Relaxed structures: ZnCo2S4

In ZnCo2S4, one Co atom in 8 was replaced by Ti or Mn. All runs used one cell of 28 atoms, in which the atoms and the lattice relaxed.

Ti substituting for Co in ZnCo2S4 (I41/amd), 1 in 8, relaxed in PBEsol (VASP):
28
Lattice="4.804 -4.804 0 4.7463 4.7463 -0.0663 -0.0661 -0.0661 9.5225" pbc="T T T"
Zn 4.636 4.635 0.054
S 5.792 -1.092 0.979
S 3.713 0.986 0.979
Co 3.565 -1.241 1.143
Co 5.937 1.131 1.116
S 8.155 1.276 1.274
S 6.081 3.349 1.274
Zn 2.346 2.344 2.299
S 6.116 1.311 3.317
S 3.403 -1.403 3.37
Co 3.586 -3.626 3.559
Co 1.18 -1.219 3.559
S 3.693 3.692 3.644
S 1.033 1.031 3.668
Zn 4.775 -0.031 4.526
S 8.436 0.951 5.742
S 5.756 3.631 5.742
Co 3.503 3.502 5.886
S 6.07 -1.171 6.019
S 3.634 1.264 6.019
Ti 1.359 1.358 6.171
Zn 7.022 2.217 7.039
S 3.322 3.321 8.133
Co 5.878 -1.334 8.266
Co 3.472 1.072 8.266
S 3.636 -1.17 8.433
S 5.705 0.899 8.431
S 1.225 1.223 8.448

Mn substituting for Co in ZnCo2S4 (I41/amd), 1 in 8, spin-polarized, relaxed in PBEsol (VASP):
{"group": "P2/m", "cell": {"a": 6.72, "b": 6.737, "c": 9.502, "beta": 90.29}, "sites": [["Co", "1a", 0, 0, 0], ["Co", "1f", 0, 0.5, 0.5], ["Co", "1h", 0.5, 0.5, 0.5], ["Co", "4o", 0.25, 0.2505, 0.7492], ["Mn", "1d", 0.5, 0, 0], ["S", "2m", 0.0324, 0, 0.7653], ["S", "2m", 0.4692, 0, 0.7603], ["S", "2n", 0.0337, 0.5, 0.7332], ["S", "2n", 0.469, 0.5, 0.7342], ["S", "4o", 0.2454, 0.2224, 0.9844], ["S", "4o", 0.2499, 0.2829, 0.5162], ["Zn", "2m", 0.2481, 0, 0.3779], ["Zn", "2n", 0.246, 0.5, 0.1263]]}
